Relaxed structures: Fe3Pd

The crystal structure of Fe3Pd at 3 GPa was changed from Pm-3m to Cmmm or P4/mmm. The composition was held, and the atoms and the lattice relaxed at 3 GPa within each structure's symmetry.

Fe3Pd (Cmmm), at 3 GPa, spin-polarized, relaxed in PBE (VASP):
{"group": "Cmmm", "cell": {"a": 3.015, "b": 4.16, "c": 8.095}, "sites": [["Fe", "2d", 0, 0, 0.5], ["Fe", "4l", 0, 0.5, 0.2627], ["Pd", "2a", 0, 0, 0]]}
